Monoclinic Rb3KCu2Sb2 from first principles

Rb3KCu2Sb2 was modelled from Rb3KCu2P2 (Pm) by replacing P by Sb.

We optimised the atoms and lattice with plane-wave HSE06 in VASP, keeping the symmetry. We then ran mBJ (VASP) on the result. For comparison we relaxed it with r2SCAN (VASP) and the machine-learned potential PET-MAD-S 1.6+D3(BJ).

Computing times, on virtual CPUs of a shared Intel Xeon server
Method | k-points | One run
HSE06 (VASP) | 3×3×3 | 7.5 min on 16 CPUs
r2SCAN (VASP) | 4×4×4 | 3.2 min on 6 CPUs
mBJ (VASP) | 4×4×4 | 34 min on 1 CPU
DD-PBE0 (VASP) | 2×2×2 | 1.9 min on 6 CPUs
PET-MAD-S 1.6+D3(BJ) | n/a | under 1 s on 1 CPU
One run is the wall time to compute the 8-atom cell from scratch, at fixed geometry with those k-points, plus any analysis of its bands, orbitals and charges, which differs between methods. One run of DD-PBE0 (VASP) leaves out the run for its permittivity. Semilocal runs correct the energies, forces and stresses of HSE06 (VASP) for a coarse k-mesh, and a single run's time leaves them out.

Spin-orbit coupling is left out of the properties listed below, though the crystal holds Sb. The HSE06 k-mesh is coarse, which can put its gap about 0.05 eV off.

Property | HSE06 | r2SCAN | PET-MAD-S 1.6+D3(BJ) | mBJ
Band gap (eV) | 1.74 | 1.41 | n/a | 1.79
Formation energy (eV/atom) | −0.388 | −0.397 | −0.385 | n/a
Volume per atom (Å³) | 35.73 | 35.41 | 33.80 | n/a
Bulk modulus (GPa) | n/a | n/a | 19 | n/a
Harmonic-mean electron mass (m_e) | 0.253 | 0.447 | n/a | 0.515
Harmonic-mean hole mass (m_e) | 1.75 | n/a | n/a | n/a

At 0 K, PET-MAD-S 1.6+D3(BJ) finds a vibration that is very soft or unstable.

data_Rb3KCu2Sb2
_symmetry_space_group_name_H-M 'Pm'
_symmetry_Int_Tables_number 6
_cell_length_a 6.622
_cell_length_b 6.504
_cell_length_c 6.966
_cell_angle_alpha 90
_cell_angle_beta 107.69
_cell_angle_gamma 90
loop_
_atom_site_label
_atom_site_fract_x
_atom_site_fract_y
_atom_site_fract_z
Sb1 0.2403 0 0.5648
Sb2 0.7009 0.5 0.0592
K1 0.289 0.5 0.315
Cu1 0.4746 0.2497 0.8094
Rb1 0.9957 0 0.9844
Rb2 0.6539 0 0.3114
Rb3 0.9523 0.5 0.6424